Computed properties of Mo4CoNi (R-3m)

The starting structure is that of NiSi2 (Fm-3m), with Si replaced by Mo and half of the Ni replaced by Co in one ordered arrangement.

Structure relaxed by PBE in the program VASP.

Computing times, on virtual CPUs of a shared server
Method | k-points | One run
PBE (VASP) | 9×9×9 | 2.7 min on 4 CPUs
One run is the wall time to compute the 6-atom cell from scratch, at fixed geometry with those k-points, plus any analysis of its bands, orbitals and charges, which differs between methods.

A machine-learned potential finds that this structure, once disturbed, distorts and gains at least 417 meV per atom. The density of states is a broadened average over interpolated bands, and can be 20% or more from the value at the Fermi level itself. The spins were started parallel, and another order may lie lower.

The crystal is trigonal (R-3m). Its primitive cell in extended XYZ format, in Å:
6
Lattice="2.1703 3.7591 0 -2.1703 3.7591 0 0 -2.5061 5.7247" pbc="T T T"
Co 0 0 0
Ni 0 2.506 2.862
Mo 0 2.506 0.491
Mo 0 0 2.32
Mo 0 5.012 3.405
Mo 0 2.506 5.234

Method | Formation energy (eV/atom) | Spin moment per atom (μB) | Volume per atom (Å³) | Density of states at E_F (states/eV per atom)
PBE | 0.622 | 0.04 | 15.57 | 1.27

It has no band gap in PBE, and the states at the Fermi level are mainly Mo d and Co d. With 13×13×13 k-points in place of 9×9×9, PBE gives a spin moment per atom of 0.00 μB. The machine-learned potential SevenNet-l3i5 has no result, as it relaxes the crystal to another structure. The force field EAM has no result, as it relaxes the crystal to another structure.

In PBE it is unstable against its elements.